Orthorhombic CoNiRu from first principles

CoNiRu was modelled from CoNiCu (Imm2; itself made from Ni by substitution) by replacing Cu by Ru.

How was it computed?
We optimised the atoms and lattice with plane-wave PBEsol in VASP, keeping the symmetry. For comparison we relaxed it with the machine-learned potential PET-OMat-S.

Computing times, on virtual CPUs of a shared server
Method | k-points | One run
PBEsol (VASP) | 14×14×14 | 98 s on 1 CPU
PET-OMat-S | n/a | under 1 s on 1 CPU
One run is the wall time to compute the 3-atom cell from scratch, at fixed geometry with those k-points, plus any analysis of its bands, orbitals and charges, which differs between methods.

The density of states is a broadened average over interpolated bands, and can be 20% or more from the value at the Fermi level itself. The properties listed below are for a state with no moment on Co or Ni. The Fermi velocity is from interpolated bands, which at times puts it 10 to 20% too low.

Where are the atoms?
The crystal is orthorhombic (Imm2). Its primitive cell in JSON:
{"lattice_angstrom": [[-2.5543, 0.0, 0.0], [0.0, 3.5292, 0.0], [1.2771, -1.7646, -3.736]], "species": ["Co", "Ni", "Ru"], "fractional": [[0.9987, 0.9987, 0.9975], [0.6663, 0.6663, 0.3327], [0.3349, 0.3349, 0.6698]]}

What does the calculation predict?
Property | Method and value
Formation energy (eV/atom) | PBEsol gives 0.103, PET-OMat-S gives 0.124
Volume per atom (Å³) | PBEsol gives 11.23, PET-OMat-S gives 11.61
Bulk modulus (GPa) | PET-OMat-S gives 204
Density of states at E_F (states/eV per atom) | PBEsol gives 1.25
Mean Fermi velocity (10⁵ m/s) | PBEsol gives 2.5

It has no band gap in PBEsol, and the states at the Fermi level are mainly Co d, Ru d and Ni d.

What is known of its stability?
At 0 K, PET-OMat-S finds no imaginary vibration in a supercell of 48 atoms. In PBEsol it is unstable against its elements.